Relaxed structures: Si2N2O

In Si2N2O, one Si atom in 12 was replaced by Al, Ga or Ge. All runs used one cell of 30 atoms, in which the atoms and the lattice relaxed.

Al substituting for Si in Si2N2O (Cmc21), 1 in 12, spin-polarized, relaxed in PBE (Quantum ESPRESSO):
30
Lattice="-4.5215 2.7887 -4.9438 4.5146 2.795 -4.9339 -0.0093 -5.5645 -4.9279" pbc="T T T"
O -0.008 -1.104 -11.333
Si -1.597 -0.812 -11.028
Si 1.571 -0.814 -10.992
N -1.917 -0.625 -9.362
N 1.859 -0.705 -9.281
O 4.391 -1.566 -8.816
O 0.013 1.253 -8.685
Si -1.574 0.848 -8.553
Al -2.968 -1.906 -8.542
Si 2.852 -1.931 -8.548
Si 1.591 0.839 -8.522
N 2.468 -2.104 -6.86
N -2.022 0.659 -6.868
N -2.496 3.458 -6.851
N -2.499 -2.106 -6.757
N 2.032 0.682 -6.842
N 2.502 3.473 -6.833
O 0.007 -1.079 -6.28
Si -1.598 -0.843 -6.052
Si 1.611 -0.829 -6.061
Si -2.903 1.936 -6.074
Si 2.921 1.959 -6.056
N -1.966 -0.715 -4.351
N 2.016 -0.678 -4.376
N -2.488 2.032 -4.414
N 2.483 2.098 -4.382
O 0.003 1.111 -3.781
Si -1.601 0.817 -3.594
Si 1.606 0.826 -3.589
O 0.007 -1.12 -1.345

Ga substituting for Si in Si2N2O (Cmc21), 1 in 12, spin-polarized, relaxed in PBE (Quantum ESPRESSO):
30
Lattice="-4.533 2.7954 -4.9563 4.5174 2.7987 -4.9401 -0.0109 -5.57 -4.9345" pbc="T T T"
O -0.016 -1.098 -11.399
Si -1.6 -0.808 -11.064
Si 1.55 -0.827 -10.997
N -1.877 -0.606 -9.396
N 1.801 -0.716 -9.283
O 4.341 -1.478 -8.897
O 0.011 1.293 -8.676
Ga -2.97 -1.904 -8.552
Si 2.835 -1.924 -8.567
Si -1.572 0.858 -8.57
Si 1.579 0.838 -8.526
N 2.469 -2.105 -6.875
N -2.032 0.65 -6.886
N -2.501 3.458 -6.864
N 2.035 0.682 -6.848
N 2.494 3.475 -6.836
N -2.502 -2.113 -6.723
O 0.009 -1.07 -6.288
Si -1.593 -0.838 -6.05
Si 1.617 -0.83 -6.066
Si -2.913 1.932 -6.097
Si 2.923 1.96 -6.059
N 2.019 -0.679 -4.38
N -2.495 1.99 -4.438
N 2.484 2.098 -4.384
N -1.959 -0.729 -4.347
O 0.003 1.106 -3.773
Si -1.598 0.803 -3.589
Si 1.61 0.823 -3.591
O 0.007 -1.117 -1.35

Ge substituting for Si in Si2N2O (Cmc21), 1 in 12, relaxed in PBE (Quantum ESPRESSO):
30
Lattice="-4.5071 2.7875 -4.9267 4.4968 2.7905 -4.9156 -0.0079 -5.565 -4.9138" pbc="T T T"
O -0.011 -1.149 -11.288
Si -1.593 -0.824 -11.003
Si 1.564 -0.845 -10.945
N -1.906 -0.637 -9.315
N 1.873 -0.701 -9.248
O 4.398 -1.5 -8.825
O 0.005 1.243 -8.71
Ge -2.917 -1.93 -8.504
Si 2.853 -1.934 -8.512
Si 1.581 0.843 -8.491
Si -1.576 0.865 -8.51
N 2.503 -2.095 -6.822
N -1.993 0.666 -6.831
N 1.985 0.686 -6.807
N -2.521 3.463 -6.816
N 2.512 3.471 -6.798
N -2.53 -2.098 -6.725
O 0.004 -1.139 -6.283
Si -2.912 1.929 -6.066
Si -1.584 -0.831 -6.022
Si 1.597 -0.832 -6.039
Si 2.904 1.948 -6.037
N 1.981 -0.681 -4.35
N -2.528 2.021 -4.384
N -1.948 -0.713 -4.332
N 2.511 2.095 -4.35
O -0.001 1.157 -3.802
Si -1.589 0.809 -3.57
Si 1.592 0.833 -3.578
O -0.002 -1.154 -1.375
